Relaxed structures: TiO2

In TiO2, a fraction x of the Ti atoms was replaced by Ge. Every composition used one cell of 9 atoms with 3 of these sites, and the atoms and the lattice relaxed.

TiGe2O6 (C2), relaxed in r2SCAN (VASP):
{"group": "C2", "cell": {"a": 9.456, "b": 4.969, "c": 5.759, "beta": 91.25}, "sites": [["Ge", "4c", 0.2336, 0.7752, 0.8352], ["O", "4c", 0.0731, 0.6553, 0.7252], ["O", "4c", 0.1368, 0.2325, 0.373], ["O", "4c", 0.2168, 0.118, 0.9021], ["Ti", "2b", 0, 0.4382, 0.5]]}
